Sr2Au6Sn (C2/m)

This crystal was modelled from Sr2Pd6Sn (C2/m) by replacing Pd by Ni, then replacing Ni by Au.

We optimised the atoms and lattice with plane-wave r2SCAN in our DFT code, keeping the symmetry. For comparison we relaxed it with the hybrid HSE06 (our DFT code), PBEsol (our DFT code) and the machine-learned potential PET-OMat-S.

Computing times, on virtual CPUs of a shared AMD EPYC server
Method | k-points | One run
r2SCAN (our DFT code) | 7×7×5 | 2.5 min on 1 CPU
r2SCAN (VASP) | 7×7×5 | not given
PBEsol (our DFT code) | 7×7×5 | 80 s on 1 CPU
r2SCAN (our DFT code, second run) | 7×7×5 | 3.3 min on 2 CPUs
HSE06 (our DFT code) | 7×7×5 | 3.4 min on 8 CPUs
PET-OMat-S | n/a | under 1 s on 1 CPU
One run is the wall time to compute the 9-atom cell from scratch, at fixed geometry with those k-points, plus any analysis of its bands, orbitals and charges, which differs between methods.

HSE06 tends to make a metal's bands too wide and its moments too large, so a GGA is often nearer to measurement. The density of states is a broadened average over interpolated bands, and can be 20% or more from the value at the Fermi level itself.

The crystal is monoclinic (C2/m). Its primitive cell in POSCAR format:
Sr2Au6Sn
1.0
5.4619 -3.2216 0.0156
5.4619 3.2216 0.0156
-1.6521 0 5.9309
Sr Au Sn
2 6 1
Direct
0.3571 0.3571 0.168
0.6429 0.6429 0.832
0.1274 0.1274 0.6698
0.8726 0.8726 0.3302
0.857 0.4211 0.3146
0.143 0.5789 0.6854
0.5789 0.143 0.6854
0.4211 0.857 0.3146
0 0 0

At 0 K, PBEsol finds no imaginary vibration at the zone centre, though PET-OMat-S finds a vibration that is very soft or unstable.

Property | r2SCAN | HSE06 | PBEsol | PET-OMat-S
Formation energy (eV/atom) | −0.563 | −0.496 | −0.505 | −0.557
Volume per atom (Å³) | 23.21 | 23.20 | 22.24 | 23.70
Bulk modulus (GPa) | n/a | n/a | n/a | 64
Density of states at E_F (states/eV per atom) | 0.26 | 0.29 | 0.35 | n/a
Highest phonon at Γ (cm⁻¹) | n/a | n/a | 176 | 155

It has no band gap in r2SCAN. It has none in HSE06 either.